Sr2AuHg3 (Imm2)

Sr2AuHg3 was modelled from Ca2AuZn3 (Cm) by replacing Ca by Sr, then replacing Zn by Hg.

Method
r2SCAN: meta-GGA DFT (VASP), gave the structure
PBEsol: plane-wave DFT (VASP), relaxed for itself
MACE-MPA-0: machine-learned potential, relaxed for itself

Computing times, on virtual CPUs of a shared Intel Xeon server
Method | k-points | One run
r2SCAN (VASP) | 10×10×10 | not given
r2SCAN (GPAW) | 10×10×10 | 13 min on 8 CPUs
PBEsol (VASP) | 10×10×10 | not given
MS-PBEl (VASP) | 10×10×10 | not given
MACE-MPA-0 | n/a | under 1 s on 1 CPU
One run is the wall time to compute the 6-atom cell from scratch, at fixed geometry with those k-points, plus any analysis of its bands, orbitals and charges, which differs between methods.

The density of states is a broadened average over interpolated bands, and can be 20% or more from the value at the Fermi level itself.

Properties
Formation energy (eV/atom): r2SCAN gives −0.605, PBEsol gives −0.580, MACE-MPA-0 gives −0.548
Volume per atom (Å³): r2SCAN gives 27.96, PBEsol gives 26.85, MACE-MPA-0 gives 28.90
Density of states at E_F (states/eV per atom): r2SCAN gives 0.61, PBEsol gives 0.63

It has no band gap in r2SCAN.

Stability
At 0 K, MACE-MPA-0 finds a vibration that is very soft or unstable.

Structure
data_Sr2AuHg3
_symmetry_space_group_name_H-M 'Imm2'
_symmetry_Int_Tables_number 44
_cell_length_a 4.98
_cell_length_b 7.874
_cell_length_c 8.556
_cell_angle_alpha 90
_cell_angle_beta 90
_cell_angle_gamma 90
loop_
_atom_site_label
_atom_site_fract_x
_atom_site_fract_y
_atom_site_fract_z
Sr1 0 0.2487 0.9524
Hg1 0 0 0.6183
Hg2 0 0 0.2797
Hg3 0 0.5 0.2918
Au1 0.5 0 0.1225